Relaxed structures: MoWS2Se2

One point defect at a time was put into MoWS2Se2: Se vacancy (site 4 of 4); Mo vacancy (next to 3 S and 3 Se). The perfect cell has 36 atoms. Its lattice was held, and the atoms relaxed.

MoWS2Se2 (P3m1), relaxed in r2SCAN+D3(BJ) (VASP):
{"group": "P3m1", "cell": {"a": 3.232, "c": 25.429}, "sites": [["Mo", "1a", 0, 0, 0.8753], ["Mo", "1b", "1/3", "2/3", 0.134], ["S", "1a", 0, 0, 0.1938], ["S", "1a", 0, 0, 0.556], ["S", "1b", "1/3", "2/3", 0.3141], ["S", "1b", "1/3", "2/3", 0.4352], ["Se", "1a", 0, 0, 0.0674], ["Se", "1a", 0, 0, 0.6829], ["Se", "1b", "1/3", "2/3", 0.8091], ["Se", "1b", "1/3", "2/3", 0.9414], ["W", "1a", 0, 0, 0.3747], ["W", "1b", "1/3", "2/3", 0.6161]]}

A neutral Se vacancy (site 4 of 4) in MoWS2Se2 (P3m1), 36-atom cell, relaxed in r2SCAN+D3(BJ) (VASP):
{"group": "P31m", "cell": {"a": 5.598, "c": 25.429}, "sites": [["Mo", "1a", 0, 0, 0.8761], ["Mo", "2b", "1/3", "2/3", 0.8763], ["Mo", "3c", 0, 0.3289, 0.1332], ["S", "1a", 0, 0, 0.192], ["S", "1a", 0, 0, 0.5563], ["S", "2b", "1/3", "2/3", 0.1929], ["S", "2b", "1/3", "2/3", 0.5563], ["S", "3c", 0, 0.3332, 0.3139], ["S", "3c", 0, 0.3334, 0.4351], ["Se", "1a", 0, 0, 0.6832], ["Se", "2b", "1/3", "2/3", 0.0665], ["Se", "2b", "1/3", "2/3", 0.6832], ["Se", "3c", 0, 0.3327, 0.9424], ["Se", "3c", 0, 0.3335, 0.8101], ["W", "1a", 0, 0, 0.3745], ["W", "2b", "1/3", "2/3", 0.3745], ["W", "3c", 0, 0.3333, 0.6164]]}

A neutral Se vacancy (site 4 of 4) in MoWS2Se2 (P3m1), 36-atom cell, relaxed in PBE+D3(BJ) (VASP):
{"group": "P31m", "cell": {"a": 5.564, "c": 24.887}, "sites": [["Mo", "1a", 0, 0, 0.8756], ["Mo", "2b", "1/3", "2/3", 0.8758], ["Mo", "3c", 0, 0.329, 0.1333], ["S", "1a", 0, 0, 0.1939], ["S", "1a", 0, 0, 0.5544], ["S", "2b", "1/3", "2/3", 0.1946], ["S", "2b", "1/3", "2/3", 0.5544], ["S", "3c", 0, 0.3332, 0.3122], ["S", "3c", 0, 0.3334, 0.4371], ["Se", "1a", 0, 0, 0.6856], ["Se", "2b", "1/3", "2/3", 0.0644], ["Se", "2b", "1/3", "2/3", 0.6856], ["Se", "3c", 0, 0.3326, 0.9441], ["Se", "3c", 0, 0.3336, 0.8074], ["W", "1a", 0, 0, 0.3747], ["W", "2b", "1/3", "2/3", 0.3747], ["W", "3c", 0, 0.3333, 0.6164]]}

A neutral Mo vacancy (next to 3 S and 3 Se) in MoWS2Se2 (P3m1), 36-atom cell, spin-polarized, relaxed in r2SCAN+D3(BJ) (VASP):
{"group": "P31m", "cell": {"a": 5.598, "c": 25.429}, "sites": [["Mo", "2b", "1/3", "2/3", 0.1408], ["Mo", "3c", 0, 0.6668, 0.8746], ["S", "1a", 0, 0, 0.3132], ["S", "1a", 0, 0, 0.4342], ["S", "2b", "1/3", "2/3", 0.3131], ["S", "2b", "1/3", "2/3", 0.4342], ["S", "3c", 0, 0.6608, 0.1952], ["S", "3c", 0, 0.6667, 0.5549], ["Se", "1a", 0, 0, 0.8085], ["Se", "1a", 0, 0, 0.9411], ["Se", "2b", "1/3", "2/3", 0.8085], ["Se", "2b", "1/3", "2/3", 0.9408], ["Se", "3c", 0, 0.6506, 0.0698], ["Se", "3c", 0, 0.6667, 0.6818], ["W", "1a", 0, 0, 0.6149], ["W", "2b", "1/3", "2/3", 0.6149], ["W", "3c", 0, 0.6665, 0.3737]]}

A neutral Mo vacancy (next to 3 S and 3 Se) in MoWS2Se2 (P3m1), 36-atom cell, spin-polarized, relaxed in PBE+D3(BJ) (VASP):
{"group": "P31m", "cell": {"a": 5.564, "c": 24.887}, "sites": [["Mo", "2b", "1/3", "2/3", 0.1406], ["Mo", "3c", 0, 0.6666, 0.8743], ["S", "1a", 0, 0, 0.3116], ["S", "1a", 0, 0, 0.4363], ["S", "2b", "1/3", "2/3", 0.3114], ["S", "2b", "1/3", "2/3", 0.4364], ["S", "3c", 0, 0.6639, 0.1966], ["S", "3c", 0, 0.6667, 0.5531], ["Se", "1a", 0, 0, 0.8061], ["Se", "1a", 0, 0, 0.9429], ["Se", "2b", "1/3", "2/3", 0.8061], ["Se", "2b", "1/3", "2/3", 0.9427], ["Se", "3c", 0, 0.6605, 0.0679], ["Se", "3c", 0, 0.6667, 0.6842], ["W", "1a", 0, 0, 0.6149], ["W", "2b", "1/3", "2/3", 0.6149], ["W", "3c", 0, 0.6664, 0.3739]]}
